Relaxed structures: Pb7S2Se3Te2

One point defect at a time was put into Pb7S2Se3Te2: Te-on-Se antisite (site 2 of 2); Pb vacancy (next to 1 S and 5 Se); Li interstitial. The perfect cell has 28 atoms. Its lattice was held, and the atoms relaxed.

A neutral Te-on-Se antisite (site 2 of 2) in Pb7S2Se3Te2 (P-1), 28-atom cell, relaxed in r2SCAN:
28
Lattice="-7.3167 -2.1978 0.019 0.0004 -8.7925 -0.0008 -1.3651 4.3976 13.1199" pbc="T T T"
Pb 0 -6.594 -0.001
Pb 0 -2.198 0
Te -5.176 -6.592 0.936
Te -5.205 -2.199 0.995
Pb -3.118 -8.795 2.086
Pb -3.102 -4.389 2.076
S -1.216 -6.591 2.811
S -1.228 -2.201 2.804
Pb -6.713 -6.594 3.708
Pb -6.753 -2.195 3.812
Se -4.697 -4.391 4.768
Se -4.78 -0.004 4.761
Pb -2.762 -6.647 5.619
Pb -2.732 -2.14 5.594
Te -0.682 -4.396 6.559
Se -0.682 0.001 6.56
Pb -5.919 -4.341 7.518
Pb -5.95 -0.056 7.544
Se -3.984 -6.598 8.37
Se -3.901 -2.192 8.378
Pb -1.929 -0.002 9.327
Pb -1.968 -4.395 9.43
S -7.465 -4.398 10.327
S -7.454 0.004 10.334
Pb -5.564 -2.194 11.051
Pb -5.58 2.192 11.062
Te -3.477 0.002 12.143
Te -3.505 -4.397 12.202

A neutral Te-on-Se antisite (site 2 of 2) in Pb7S2Se3Te2 (P-1), 28-atom cell, relaxed in PBEsol:
28
Lattice="-7.2165 -2.1715 0.0157 -0.0007 -8.6835 -0.0028 -1.3413 4.3458 12.9434" pbc="T T T"
Pb -0.001 -6.513 -0.002
Pb 0 -2.171 -0.001
Te -5.088 -6.511 0.912
Te -5.119 -2.172 0.976
Pb -3.075 -8.682 2.082
Pb -3.056 -4.337 2.064
S -1.195 -6.51 2.779
S -1.203 -2.171 2.772
Pb -6.602 -6.504 3.651
Pb -6.643 -2.176 3.753
Se -4.634 -4.338 4.697
Se -4.719 -0.001 4.693
Pb -2.701 -6.569 5.511
Pb -2.679 -2.109 5.492
Te -0.671 -4.34 6.47
Se -0.671 0.002 6.471
Pb -5.858 -4.282 7.444
Pb -5.879 -0.058 7.466
Se -3.925 -6.513 8.257
Se -3.839 -2.166 8.265
Pb -1.915 0.008 9.204
Pb -1.957 -4.347 9.304
S -7.363 -4.341 10.176
S -7.355 0.004 10.186
Pb -5.483 -2.169 10.873
Pb -5.502 2.17 10.894
Te -3.471 -4.34 12.043
Te -3.439 0.005 11.982

A neutral Pb vacancy (next to 1 S and 5 Se) in Pb7S2Se3Te2 (P-1), 28-atom cell, relaxed in r2SCAN:
27
Lattice="-7.3167 -2.1978 0.019 0.0004 -8.7925 -0.0008 -1.3651 4.3976 13.1199" pbc="T T T"
Pb -0.06 -6.579 0.131
Pb -0.089 -2.188 0.207
Te -5.197 -6.592 0.946
Te -5.214 -2.141 1.001
Pb -3.135 -8.765 2.207
Pb -3.116 -4.418 2.16
S -1.175 -6.476 2.664
S -1.261 -2.263 2.795
Pb -6.689 -6.693 3.877
Pb -6.586 -2.222 3.909
Se -4.682 -4.307 4.703
Se -4.754 -0.08 4.732
Pb -2.724 -2.236 5.685
Se -7.958 -6.538 6.58
Se -7.929 -2.24 6.639
Pb -6.095 -4.419 7.486
Pb -6.061 0.004 7.507
Se -3.934 -2.144 8.379
Se -3.985 -6.614 8.467
Pb -2.028 0.078 9.238
Pb -2.009 -4.483 9.266
S -7.342 -4.408 10.159
S -7.409 0.024 10.195
Pb -5.614 -2.239 11.009
Pb -5.558 2.204 10.95
Te -3.44 0.013 12.141
Te -3.462 -4.379 12.168

A neutral Pb vacancy (next to 1 S and 5 Se) in Pb7S2Se3Te2 (P-1), 28-atom cell, relaxed in PBEsol:
27
Lattice="-7.2165 -2.1715 0.0157 -0.0007 -8.6835 -0.0028 -1.3413 4.3458 12.9434" pbc="T T T"
Pb -0.012 -6.513 0.056
Pb -7.221 -4.329 0.068
Te -5.104 -6.516 0.943
Te -5.109 -2.14 1.005
Pb -3.039 -4.37 2.147
Pb -3.022 -8.639 2.17
S -1.125 -6.444 2.624
S -1.218 -2.217 2.799
Pb -6.578 -6.551 3.799
Pb -6.535 -2.174 3.832
Se -4.653 -4.279 4.66
Se -4.685 -0.07 4.706
Pb -2.635 -2.189 5.546
Se -7.862 -6.473 6.493
Se -7.86 -2.215 6.54
Pb -5.988 -4.358 7.37
Pb -5.945 0.025 7.373
Se -3.958 -6.534 8.335
Se -3.906 -2.133 8.265
Pb -1.99 -4.372 9.136
Pb -1.991 0.059 9.142
S -7.327 -4.352 10.069
S -7.385 0.001 10.178
Pb -5.529 -2.191 10.838
Pb -5.493 2.178 10.815
Te -3.455 -4.341 12.022
Te -3.437 0.004 11.998

A neutral Li interstitial in Pb7S2Se3Te2 (P-1), 28-atom cell, relaxed in r2SCAN:
29
Lattice="-7.3167 -2.1978 0.019 0.0004 -8.7925 -0.0008 -1.3651 4.3976 13.1199" pbc="T T T"
Pb -0.062 -6.609 0.113
Pb -7.331 -4.389 0.399
Te -5.174 -6.605 0.975
Te -5.191 -2.175 1.011
Pb -3.09 -8.771 2.135
Pb -3.096 -4.43 2.114
S -1.182 -6.572 2.788
S -1.211 -2.203 2.885
Pb -6.657 -6.64 3.842
Pb -6.647 -2.186 3.884
Se -4.664 -4.383 4.744
Se -4.686 0.003 4.746
Pb -2.709 -2.192 5.594
Pb -2.683 -6.613 5.704
Se -0.706 -4.396 6.5
Se -7.972 -2.18 6.56
Pb -5.983 -4.451 7.504
Pb -6.119 0.041 7.57
Se -4.07 -2.195 8.303
Se -3.959 -6.576 8.411
Pb -1.987 -4.124 9.171
Pb -1.943 -0.257 9.182
S -7.419 -4.382 10.225
S -7.516 -0.013 10.209
Li -2.585 2.213 10.652
Pb -5.614 -2.166 11.052
Pb -5.777 2.134 11.093
Te -3.478 -4.4 12.113
Te -3.471 0.019 12.109

A neutral Li interstitial in Pb7S2Se3Te2 (P-1), 28-atom cell, relaxed in PBEsol:
29
Lattice="-7.2165 -2.1715 0.0157 -0.0007 -8.6835 -0.0028 -1.3413 4.3458 12.9434" pbc="T T T"
Pb -0.026 -6.527 0.045
Pb -7.197 -4.336 0.338
Te -5.083 -6.534 0.96
Te -5.089 -2.148 1
Pb -3.016 -8.664 2.116
Pb -3.035 -4.367 2.091
S -1.161 -6.501 2.786
S -1.182 -2.177 2.848
Pb -6.553 -6.539 3.773
Pb -6.554 -2.151 3.804
Se -4.605 -4.339 4.696
Se -4.625 0.005 4.699
Pb -2.642 -2.156 5.505
Pb -2.615 -6.525 5.559
Se -0.697 -4.338 6.414
Se -7.857 -2.168 6.473
Pb -5.921 -4.391 7.396
Pb -6.019 0.047 7.452
Se -4.03 -2.168 8.194
Se -3.906 -6.506 8.299
Pb -1.975 -4.095 9.056
Pb -1.948 -0.223 9.058
S -7.443 -0.016 10.1
S -7.348 -4.326 10.156
Li -2.591 2.186 10.534
Pb -5.546 -2.133 10.874
Pb -5.69 2.119 10.91
Te -3.457 -4.338 11.965
Te -3.433 0.008 11.971
